Relaxed structures: ReGa3

Films of ReGa3 with (100) faces were cut to different thicknesses. Each has the bulk's composition, and bare surfaces. The in-plane lattice was held at the bulk's, and all atoms relaxed.

ReGa3 (P42/mnm), relaxed in PBEsol (GPAW):
{"group": "P4_2/mnm", "cell": {"a": 6.467, "c": 7.006}, "sites": [["Ga", "4c", 0, 0.5, 0], ["Ga", "8j", 0.1672, 0.8328, 0.2446], ["Re", "4f", 0.1419, 0.1419, 0]]}

The (100) surface of ReGa3 (P42/mnm), 6.5 Å film, relaxed in PBEsol (GPAW):
16
Lattice="6.4666 0 0 0 7.0057 0 0 0 18.3961" pbc="T T F"
Ga 4.445 1.832 6.502
Ga 4.445 5.173 6.502
Re 2.54 3.503 6.852
Ga 6.083 0 7.506
Ga 0.035 3.503 7.608
Ga 2.124 1.601 8.412
Ga 2.124 5.405 8.412
Re 4.071 3.503 8.629
Re 0.838 0 9.767
Ga 5.357 1.902 9.984
Ga 5.357 5.103 9.984
Ga 3.268 0 10.788
Ga 2.85 3.503 10.89
Re 5.773 0 11.544
Ga 1.212 1.671 11.895
Ga 1.212 5.335 11.895

The (100) surface of ReGa3 (P42/mnm), 9.7 Å film, relaxed in PBEsol (GPAW):
24
Lattice="6.4666 0 0 0 7.0057 0 0 0 21.6294" pbc="T T F"
Ga 4.448 1.753 6.493
Ga 4.448 5.253 6.493
Re 2.591 3.503 6.866
Ga 6.181 0 7.507
Ga 0.085 3.503 7.457
Ga 2.105 1.64 8.45
Ga 2.105 5.365 8.45
Re 4.184 3.503 8.575
Ga 5.45 1.78 9.791
Ga 5.45 5.225 9.791
Re 0.885 0 9.878
Ga 3.233 0 10.815
Ga 3.233 3.503 10.815
Re 5.581 0 11.752
Ga 1.016 1.78 11.838
Ga 1.016 5.225 11.838
Re 2.282 3.503 13.055
Ga 4.362 1.64 13.179
Ga 4.362 5.365 13.179
Ga 0.285 0 14.123
Ga 6.381 3.503 14.173
Re 3.876 3.503 14.764
Ga 2.019 1.753 15.137
Ga 2.019 5.253 15.137

The (100) surface of ReGa3 (P42/mnm), 12.9 Å film, relaxed in PBEsol (GPAW):
32
Lattice="6.4666 0 0 0 7.0057 0 0 0 24.8627" pbc="T T F"
Ga 4.418 1.736 6.526
Ga 4.418 5.27 6.526
Re 2.566 3.503 6.878
Ga 6.167 0 7.512
Ga 0.051 3.503 7.455
Ga 2.073 1.649 8.46
Ga 2.073 5.356 8.46
Re 4.145 3.503 8.596
Ga 5.445 1.793 9.79
Ga 5.445 5.213 9.79
Re 0.882 0 9.892
Ga 3.22 0 10.758
Ga 3.172 3.503 10.829
Re 5.527 0 11.719
Ga 1.065 1.73 11.876
Ga 1.065 5.276 11.876
Ga 4.298 1.773 12.986
Ga 4.298 5.233 12.986
Re 2.294 3.503 13.143
Ga 6.405 0 14.034
Ga 6.453 3.503 14.105
Re 4.115 3.503 14.97
Ga 2.212 1.71 15.073
Ga 2.212 5.296 15.073
Re 0.912 0 16.267
Ga 5.306 1.853 16.403
Ga 5.306 5.152 16.403
Ga 3.284 0 17.407
Ga 2.933 3.503 17.351
Re 5.799 0 17.984
Ga 1.185 1.767 18.337
Ga 1.185 5.239 18.337

The (100) surface of ReGa3 (P42/mnm), 16.2 Å film, relaxed in PBEsol (GPAW):
40
Lattice="6.4666 0 0 0 7.0057 0 0 0 28.0959" pbc="T T F"
Ga 4.453 1.741 6.531
Ga 4.453 5.265 6.531
Re 2.598 3.503 6.886
Ga 6.185 0 7.521
Ga 0.083 3.503 7.47
Ga 2.107 1.642 8.461
Ga 2.107 5.364 8.461
Re 4.171 3.503 8.607
Ga 5.467 1.798 9.805
Ga 5.467 5.208 9.805
Re 0.902 0 9.896
Ga 3.257 0 10.773
Ga 3.187 3.503 10.836
Re 5.585 0 11.713
Ga 1.104 1.707 11.908
Ga 1.104 5.299 11.908
Ga 4.293 1.767 12.993
Ga 4.293 5.239 12.993
Re 2.275 3.503 13.127
Ga 0 0 14.048
Ga 0 3.503 14.048
Re 4.192 3.503 14.969
Ga 2.173 1.767 15.103
Ga 2.173 5.239 15.103
Ga 5.363 1.707 16.188
Ga 5.363 5.299 16.188
Re 0.881 0 16.383
Ga 3.21 0 17.323
Ga 3.28 3.503 17.26
Re 5.564 0 18.2
Ga 0.999 1.798 18.291
Ga 0.999 5.208 18.291
Re 2.295 3.503 19.489
Ga 4.36 1.642 19.635
Ga 4.36 5.364 19.635
Ga 0.282 0 20.575
Ga 6.383 3.503 20.626
Re 3.868 3.503 21.21
Ga 2.014 1.741 21.565
Ga 2.014 5.265 21.565
